Relaxed structures: La2PdCu3Ge4

One point defect at a time was put into La2PdCu3Ge4: Cu vacancy (5-fold site); Ge vacancy (site 2 of 3); Cu-on-La antisite. The perfect cell has 30 atoms. Its lattice was held, and the atoms relaxed.

La2PdCu3Ge4 (P-4m2), relaxed in r2SCAN:
{"group": "P-4m2", "cell": {"a": 4.312, "c": 9.93}, "sites": [["Cu", "1b", 0.5, 0.5, 0], ["Cu", "2g", 0, 0.5, 0.3773], ["Ge", "1c", 0.5, 0.5, 0.5], ["Ge", "1d", 0, 0, 0.5], ["Ge", "2g", 0, 0.5, 0.1318], ["La", "2g", 0, 0.5, 0.7481], ["Pd", "1a", 0, 0, 0]]}

La2PdCu3Ge4 (P-4m2), relaxed in PBEsol:
{"group": "P-4m2", "cell": {"a": 4.241, "c": 9.974}, "sites": [["Cu", "1b", 0.5, 0.5, 0], ["Cu", "2g", 0, 0.5, 0.3748], ["Ge", "1c", 0.5, 0.5, 0.5], ["Ge", "1d", 0, 0, 0.5], ["Ge", "2g", 0, 0.5, 0.1325], ["La", "2g", 0, 0.5, 0.7477], ["Pd", "1a", 0, 0, 0]]}

A neutral Cu vacancy (5-fold site) in La2PdCu3Ge4 (P-4m2), 30-atom cell, relaxed in r2SCAN:
29
Lattice="4.312 4.312 0 -8.6239 4.312 0 0 0 9.9296" pbc="T T T"
Pd -4.312 4.312 0.006
Cu -2.156 6.468 0.003
Ge 2.156 4.312 1.247
Ge -6.457 4.308 1.332
Ge -2.167 4.315 1.332
La 0 2.156 2.42
La -4.311 6.47 2.54
La -0.001 6.466 2.54
Cu 2.156 4.312 3.692
Cu -2.11 4.258 3.782
Cu -6.514 4.366 3.782
Ge -4.312 4.312 4.936
Ge -2.156 6.468 4.938
Ge -0.055 0.106 5.004
Ge -2.031 2.099 5.028
Ge 2.031 2.213 5.028
Ge 0.055 4.206 5.004
Cu 0.021 6.444 6.139
Cu -4.333 6.492 6.139
La -6.474 4.323 7.378
La -2.15 4.301 7.378
La 2.156 4.312 7.458
Ge -4.335 2.188 8.583
Ge -4.289 6.436 8.583
Ge 0 2.156 8.713
Cu -2.213 2.193 9.92
Pd -0.041 4.366 9.919
Cu -6.411 6.43 9.92
Pd -4.271 8.57 9.919

A neutral Cu vacancy (5-fold site) in La2PdCu3Ge4 (P-4m2), 30-atom cell, relaxed in PBEsol:
29
Lattice="4.2408 4.2408 0 -8.4816 4.2408 0 0 0 9.974" pbc="T T T"
Pd -4.241 4.241 0.009
Cu -2.12 6.361 0.006
Ge -6.352 4.236 1.344
Ge -2.129 4.245 1.344
Ge 2.12 4.241 1.272
La 0 2.12 2.432
La -4.241 6.364 2.549
La 0.001 6.358 2.549
Cu 2.12 4.241 3.706
Cu -2.081 4.195 3.774
Cu -6.4 4.286 3.774
Ge -0.039 0.116 5.04
Ge 0.039 4.125 5.04
Ge -4.241 4.241 4.962
Ge -2.12 6.361 4.964
Ge -1.987 2.081 5.06
Ge 1.987 2.16 5.06
Cu 0.026 6.334 6.19
Cu -4.267 6.389 6.19
La -6.36 4.242 7.42
La -2.122 4.239 7.42
La 2.12 4.241 7.488
Ge -4.259 2.148 8.619
Ge -4.222 6.334 8.619
Ge 0 2.12 8.682
Cu -2.157 2.15 9.96
Pd -0.034 4.277 9.958
Cu -6.324 6.332 9.96
Pd -4.207 8.446 9.958

A neutral Ge vacancy (site 2 of 3) in La2PdCu3Ge4 (P-4m2), 30-atom cell, relaxed in r2SCAN:
{"group": "C222", "cell": {"a": 6.098, "b": 18.294, "c": 9.93}, "sites": [["Cu", "2b", 0, 0.5, 0], ["Cu", "4g", 0, 0.1655, 0], ["Cu", "4k", 0.25, 0.25, 0.3785], ["Cu", "8l", 0.2391, 0.4146, 0.6224], ["Ge", "2c", 0, 0.5, 0.5], ["Ge", "4h", 0, 0.1625, 0.5], ["Ge", "4h", 0, 0.3304, 0.5], ["Ge", "4k", 0.25, 0.25, 0.131], ["Ge", "8l", 0.2489, 0.0823, 0.8663], ["La", "4k", 0.25, 0.25, 0.7499], ["La", "8l", 0.2499, 0.0833, 0.2548], ["Pd", "2a", 0, 0, 0], ["Pd", "4g", 0, 0.3347, 0]]}

A neutral Ge vacancy (site 2 of 3) in La2PdCu3Ge4 (P-4m2), 30-atom cell, relaxed in PBEsol:
{"group": "C222", "cell": {"a": 5.997, "b": 17.992, "c": 9.974}, "sites": [["Cu", "2b", 0, 0.5, 0], ["Cu", "4g", 0, 0.1651, 0], ["Cu", "4k", 0.25, 0.25, 0.3754], ["Cu", "8l", 0.2429, 0.4155, 0.6231], ["Ge", "2c", 0, 0.5, 0.5], ["Ge", "4h", 0, 0.1632, 0.5], ["Ge", "4h", 0, 0.3307, 0.5], ["Ge", "4k", 0.25, 0.25, 0.1311], ["Ge", "8l", 0.2483, 0.0823, 0.8648], ["La", "4k", 0.25, 0.25, 0.7502], ["La", "8l", 0.2498, 0.4168, 0.2554], ["Pd", "2a", 0, 0, 0], ["Pd", "4g", 0, 0.3354, 0]]}

A neutral Cu-on-La antisite in La2PdCu3Ge4 (P-4m2), 30-atom cell, relaxed in r2SCAN:
30
Lattice="4.312 4.312 0 -8.6239 4.312 0 0 0 9.9296" pbc="T T T"
Cu -2.177 2.13 0.045
Cu 2.177 2.182 0.045
Pd 0.039 4.373 0.047
Cu -2.156 6.468 0.04
Pd -4.351 8.562 0.047
Pd -4.312 4.312 0.067
Ge -6.501 4.341 1.348
Ge -2.123 4.283 1.348
Cu 0 2.156 1.353
Ge 2.156 4.312 1.395
La -4.335 6.485 2.565
La 0.023 6.451 2.565
Cu -6.464 4.299 3.775
Cu -2.16 4.325 3.775
Cu 2.156 4.312 3.794
Ge 0.011 0.045 4.964
Ge 2.107 2.142 4.953
Ge -2.107 2.17 4.953
Ge -4.312 4.312 5.018
Ge -0.011 4.267 4.964
Ge -2.156 6.468 5.024
Cu 0 2.156 6.246
Cu -4.334 6.485 6.228
Cu 0.022 6.451 6.228
La 2.156 4.312 7.437
La -6.477 4.318 7.476
La -2.147 4.306 7.476
Ge -4.317 2.179 8.664
Ge 0 2.156 8.652
Ge -4.307 6.445 8.664

A neutral Cu-on-La antisite in La2PdCu3Ge4 (P-4m2), 30-atom cell, relaxed in PBEsol:
30
Lattice="4.2408 4.2408 0 -8.4816 4.2408 0 0 0 9.974" pbc="T T T"
Cu -2.146 2.097 0.033
Pd 0.038 4.3 0.038
Cu -6.336 6.384 0.033
Cu -2.12 6.361 0.041
Pd -4.279 8.423 0.038
Pd -4.241 4.241 0.072
Cu 0 2.12 1.399
Ge -2.081 4.208 1.363
Ge 2.12 4.241 1.413
Ge -6.401 4.273 1.363
La 0.019 6.349 2.574
La -4.26 6.374 2.574
Cu -6.358 4.229 3.77
Cu 2.12 4.241 3.792
Cu -2.124 4.252 3.77
Ge 0.009 0.035 4.992
Ge -2.082 2.132 4.981
Ge 2.082 2.109 4.981
Ge -4.241 4.241 5.038
Ge -0.009 4.206 4.992
Ge -2.12 6.361 5.045
Cu 0 2.12 6.298
Cu 0.019 6.348 6.274
Cu -4.26 6.374 6.274
La -6.37 4.246 7.506
La -2.112 4.235 7.506
La 2.12 4.241 7.467
Ge -4.251 2.147 8.687
Ge 0 2.12 8.687
Ge -4.231 6.335 8.687
